Relaxed structures: Ga3AlN2As2

In Ga3AlN2As2, every Al atom was replaced by B, In or Sb. Each began in the structure of Ga3AlN2As2, and the atoms and the lattice relaxed within its symmetry.

Ga3BN2As2 (Pm), relaxed in r2SCAN (VASP):
{"group": "Pm", "cell": {"a": 4.882, "b": 3.441, "c": 6.901, "beta": 91.04}, "sites": [["As", "1a", 0.7659, 0, 0.7334], ["As", "1b", 0.1944, 0.5, 0.4835], ["B", "1a", 0.9508, 0, 0.4437], ["Ga", "1a", 0.047, 0, 0.0316], ["Ga", "1b", 0.4478, 0.5, 0.781], ["Ga", "1b", 0.5467, 0.5, 0.2419], ["N", "1a", 0.7791, 0, 0.2548], ["N", "1b", 0.2684, 0.5, 0.0302]]}

Ga3BN2As2 (Pm), relaxed in PBEsol (VASP):
{"group": "Pm", "cell": {"a": 4.873, "b": 3.423, "c": 6.895, "beta": 91.0}, "sites": [["As", "1a", 0.7683, 0, 0.7314], ["As", "1b", 0.1937, 0.5, 0.4836], ["B", "1a", 0.9495, 0, 0.443], ["Ga", "1a", 0.0472, 0, 0.0322], ["Ga", "1b", 0.4455, 0.5, 0.7823], ["Ga", "1b", 0.5482, 0.5, 0.2418], ["N", "1a", 0.779, 0, 0.2541], ["N", "1b", 0.2686, 0.5, 0.0316]]}

Ga3InN2As2 (Pm), relaxed in r2SCAN (VASP):
{"group": "Pm", "cell": {"a": 5.019, "b": 3.62, "c": 7.611, "beta": 90.73}, "sites": [["As", "1a", 0.752, 0, 0.222], ["As", "1b", 0.2938, 0.5, 0.5102], ["Ga", "1a", 0.0396, 0, 0.9675], ["Ga", "1b", 0.4464, 0.5, 0.2002], ["Ga", "1b", 0.5383, 0.5, 0.7944], ["In", "1a", 0.9367, 0, 0.5397], ["N", "1a", 0.7438, 0, 0.7939], ["N", "1b", 0.2495, 0.5, 0.9722]]}

Ga3InN2As2 (Pm), relaxed in PBEsol (VASP):
{"group": "Pm", "cell": {"a": 4.989, "b": 3.54, "c": 7.703, "beta": 90.75}, "sites": [["As", "1a", 0.7582, 0, 0.221], ["As", "1b", 0.3028, 0.5, 0.5107], ["Ga", "1a", 0.0407, 0, 0.9656], ["Ga", "1b", 0.4396, 0.5, 0.1984], ["Ga", "1b", 0.5389, 0.5, 0.7979], ["In", "1a", 0.926, 0, 0.54], ["N", "1a", 0.7446, 0, 0.7955], ["N", "1b", 0.2492, 0.5, 0.9709]]}

Ga3SbN2As2 (Pm), relaxed in PBEsol (VASP):
{"group": "Pm", "cell": {"a": 4.5, "b": 3.586, "c": 9.001, "beta": 92.62}, "sites": [["As", "1a", 0.819, 0, 0.221], ["As", "1b", 0.2875, 0.5, 0.5407], ["Ga", "1a", 0.0247, 0, 0.968], ["Ga", "1b", 0.5074, 0.5, 0.7969], ["Ga", "1b", 0.5146, 0.5, 0.1388], ["N", "1a", 0.7363, 0, 0.8025], ["N", "1b", 0.2496, 0.5, 0.9655], ["Sb", "1a", 0.861, 0, 0.5665]]}

Ga3SbN2As2 (Pm), held on the lattice of Ga3AlN2As2, relaxed in r2SCAN (VASP):
{"group": "Pm", "cell": {"a": 4.946, "b": 3.593, "c": 7.31, "beta": 90.22}, "sites": [["As", "1a", 0.7515, 0, 0.8056], ["As", "1b", 0.2881, 0.5, 0.4824], ["Ga", "1a", 0.0737, 0, 0.039], ["Ga", "1b", 0.4463, 0.5, 0.7959], ["Ga", "1b", 0.557, 0.5, 0.1989], ["N", "1a", 0.7431, 0, 0.181], ["N", "1b", 0.2532, 0.5, 0.0294], ["Sb", "1a", 0.8871, 0, 0.468]]}

Ga3SbN2As2 (Pm), held on the lattice of Ga3AlN2As2, relaxed in PBEsol (VASP):
{"group": "Pm", "cell": {"a": 4.928, "b": 3.569, "c": 7.332, "beta": 90.22}, "sites": [["As", "1a", 0.7517, 0, 0.809], ["As", "1b", 0.2888, 0.5, 0.4795], ["Ga", "1a", 0.0781, 0, 0.0423], ["Ga", "1b", 0.4404, 0.5, 0.7941], ["Ga", "1b", 0.5605, 0.5, 0.1946], ["N", "1a", 0.7451, 0, 0.1807], ["N", "1b", 0.2537, 0.5, 0.0294], ["Sb", "1a", 0.8816, 0, 0.4704]]}
